Relaxed structures: YGe2

In YGe2, a fraction x of the Ge atoms was replaced by Pb. Every composition used one cell of 12 atoms with 8 of these sites, and the atoms and the lattice relaxed.

YGe2 (P21/m), relaxed in r2SCAN (our DFT code):
{"group": "P2_1/m", "cell": {"a": 3.973, "b": 3.877, "c": 8.613, "beta": 103.32}, "sites": [["Ge", "2e", 0.2554, 0.25, 0.5124], ["Ge", "2e", 0.453, 0.75, 0.9062], ["Y", "2e", 0.1071, 0.75, 0.2141]]}

YGe2 (P21/m), relaxed in PBEsol (our DFT code):
{"group": "P2_1/m", "cell": {"a": 3.989, "b": 3.873, "c": 8.265, "beta": 103.94}, "sites": [["Ge", "2e", 0.2534, 0.25, 0.509], ["Ge", "2e", 0.4485, 0.75, 0.8977], ["Y", "2e", 0.1039, 0.75, 0.2078]]}

YGe2 (P21/m), relaxed in vdW-DF3-opt1 (Quantum ESPRESSO):
{"group": "P2_1/m", "cell": {"a": 3.965, "b": 3.86, "c": 8.378, "beta": 103.66}, "sites": [["Ge", "2e", 0.254, 0.25, 0.5102], ["Ge", "2e", 0.4505, 0.75, 0.9013], ["Y", "2e", 0.1053, 0.75, 0.2104]]}

YGe2 (P21/m), relaxed in r2SCAN+SOC (our DFT code):
{"group": "P2_1/m", "cell": {"a": 3.972, "b": 3.878, "c": 8.613, "beta": 103.32}, "sites": [["Ge", "2e", 0.2554, 0.25, 0.5122], ["Ge", "2e", 0.453, 0.75, 0.9062], ["Y", "2e", 0.1071, 0.75, 0.2141]]}

YGe2 (P21/m), relaxed in HSE06 (our DFT code):
{"group": "P2_1/m", "cell": {"a": 3.979, "b": 3.884, "c": 8.534, "beta": 103.46}, "sites": [["Ge", "2e", 0.2552, 0.25, 0.5122], ["Ge", "2e", 0.452, 0.75, 0.9043], ["Y", "2e", 0.1064, 0.75, 0.2126]]}

YGe2 (P21/m), relaxed in rev-vdW-DF2 (CP2K):
{"group": "P2_1/m", "cell": {"a": 4.079, "b": 3.946, "c": 8.33, "beta": 104.14}, "sites": [["Ge", "2e", 0.2541, 0.25, 0.5098], ["Ge", "2e", 0.4466, 0.75, 0.8935], ["Y", "2e", 0.103, 0.75, 0.2062]]}

Y4PbGe7 (Cm), relaxed in PBEsol (our DFT code):
{"group": "Cm", "cell": {"a": 8.155, "b": 7.984, "c": 8.188, "beta": 104.38}, "sites": [["Ge", "2a", 0.005, 0.5, 0.4948], ["Ge", "2a", 0.351, 0.5, 0.9033], ["Ge", "2a", 0.4927, 0.5, 0.4931], ["Ge", "4b", 0.25, 0.2562, 0.5015], ["Ge", "4b", 0.4049, 0.2575, 0.1179], ["Pb", "2a", 0.3442, 0, 0.8802], ["Y", "2a", 0.175, 0.5, 0.2056], ["Y", "2a", 0.1795, 0, 0.2122], ["Y", "4b", 0.0713, 0.2501, 0.786]]}

YPbGe (Pm), relaxed in r2SCAN (our DFT code):
{"group": "Pm", "cell": {"a": 4.256, "b": 4.181, "c": 8.714, "beta": 104.1}, "sites": [["Ge", "1b", 0.441, 0.5, 0.8822], ["Ge", "1b", 0.7435, 0.5, 0.4847], ["Pb", "1a", 0.2571, 0, 0.5143], ["Pb", "1a", 0.5547, 0, 0.1102], ["Y", "1a", 0.8991, 0, 0.7986], ["Y", "1b", 0.1047, 0.5, 0.2101]]}

YPbGe (Pm), relaxed in PBEsol (our DFT code):
{"group": "Pm", "cell": {"a": 4.28, "b": 4.156, "c": 8.372, "beta": 104.81}, "sites": [["Ge", "1a", 0.4371, 0, 0.8732], ["Ge", "1a", 0.7493, 0, 0.4976], ["Pb", "1b", 0.2535, 0.5, 0.5074], ["Pb", "1b", 0.5589, 0.5, 0.1187], ["Y", "1a", 0.1001, 0, 0.2013], ["Y", "1b", 0.9011, 0.5, 0.8018]]}

YPbGe (Pm), relaxed in vdW-DF3-opt1 (Quantum ESPRESSO):
{"group": "Pm", "cell": {"a": 4.258, "b": 4.156, "c": 8.449, "beta": 104.56}, "sites": [["Ge", "1b", 0.4376, 0.5, 0.8758], ["Ge", "1b", 0.7456, 0.5, 0.4914], ["Pb", "1a", 0.2559, 0, 0.5108], ["Pb", "1a", 0.5581, 0, 0.1162], ["Y", "1a", 0.9008, 0, 0.8014], ["Y", "1b", 0.102, 0.5, 0.2044]]}

YPbGe (Pm), relaxed in r2SCAN+SOC (our DFT code):
{"group": "Pm", "cell": {"a": 4.245, "b": 4.173, "c": 8.72, "beta": 104.06}, "sites": [["Ge", "1b", 0.4402, 0.5, 0.8809], ["Ge", "1b", 0.7438, 0.5, 0.4865], ["Pb", "1a", 0.257, 0, 0.5141], ["Pb", "1a", 0.5541, 0, 0.1083], ["Y", "1a", 0.8989, 0, 0.7979], ["Y", "1b", 0.106, 0.5, 0.2123]]}

YPbGe (Pm), relaxed in HSE06 (our DFT code):
{"group": "Pm", "cell": {"a": 4.286, "b": 4.168, "c": 8.61, "beta": 104.33}, "sites": [["Ge", "1b", 0.4392, 0.5, 0.8797], ["Ge", "1b", 0.7445, 0.5, 0.4866], ["Pb", "1a", 0.2571, 0, 0.5138], ["Pb", "1a", 0.5564, 0, 0.1133], ["Y", "1a", 0.9003, 0, 0.8007], ["Y", "1b", 0.1025, 0.5, 0.2059]]}

YPbGe (Pm), relaxed in rev-vdW-DF2 (CP2K):
{"group": "Pm", "cell": {"a": 4.373, "b": 4.252, "c": 8.546, "beta": 104.81}, "sites": [["Ge", "1b", 0.4357, 0.5, 0.8715], ["Ge", "1b", 0.7458, 0.5, 0.4923], ["Pb", "1a", 0.2557, 0, 0.5106], ["Pb", "1a", 0.5606, 0, 0.1211], ["Y", "1a", 0.9021, 0, 0.8042], ["Y", "1b", 0.1002, 0.5, 0.2004]]}

Y4Pb7Ge (Cm), relaxed in PBEsol (our DFT code):
{"group": "Cm", "cell": {"a": 8.848, "b": 8.851, "c": 8.452, "beta": 105.11}, "sites": [["Ge", "2a", 0.2542, 0.5, 0.499], ["Pb", "2a", 0.0844, 0.5, 0.8689], ["Pb", "2a", 0.1001, 0, 0.8601], ["Pb", "2a", 0.2458, 0, 0.5012], ["Pb", "4b", 0.0008, 0.256, 0.5003], ["Pb", "4b", 0.1576, 0.242, 0.1351], ["Y", "2a", 0.4125, 0.5, 0.2028], ["Y", "2a", 0.4352, 0, 0.1977], ["Y", "4b", 0.3256, 0.2648, 0.7997]]}

YPb2 (P21/m), relaxed in r2SCAN (our DFT code):
{"group": "P2_1/m", "cell": {"a": 4.501, "b": 4.491, "c": 8.767, "beta": 104.85}, "sites": [["Pb", "2e", 0.2529, 0.75, 0.5068], ["Pb", "2e", 0.4339, 0.25, 0.8691], ["Y", "2e", 0.0977, 0.25, 0.1945]]}

YPb2 (P21/m), relaxed in PBEsol (our DFT code):
{"group": "P2_1/m", "cell": {"a": 4.476, "b": 4.473, "c": 8.535, "beta": 105.19}, "sites": [["Pb", "2e", 0.2507, 0.25, 0.5011], ["Pb", "2e", 0.4323, 0.75, 0.8647], ["Y", "2e", 0.0962, 0.75, 0.1921]]}

YPb2 (P21/m), relaxed in r2SCAN+SOC (our DFT code):
{"group": "P2_1/m", "cell": {"a": 4.471, "b": 4.484, "c": 8.801, "beta": 104.71}, "sites": [["Pb", "2e", 0.2545, 0.25, 0.5094], ["Pb", "2e", 0.4349, 0.75, 0.8707], ["Y", "2e", 0.0986, 0.75, 0.1964]]}

YPb2 (P21/m), relaxed in HSE06 (our DFT code):
{"group": "P2_1/m", "cell": {"a": 4.508, "b": 4.484, "c": 8.719, "beta": 104.96}, "sites": [["Pb", "2e", 0.2531, 0.75, 0.5074], ["Pb", "2e", 0.4334, 0.25, 0.868], ["Y", "2e", 0.0972, 0.25, 0.1932]]}

YPb2 (P21/m), relaxed in rev-vdW-DF2 (CP2K):
{"group": "P2_1/m", "cell": {"a": 4.594, "b": 4.582, "c": 8.729, "beta": 105.21}, "sites": [["Pb", "2e", 0.2524, 0.25, 0.5046], ["Pb", "2e", 0.4318, 0.75, 0.8633], ["Y", "2e", 0.0947, 0.75, 0.1892]]}
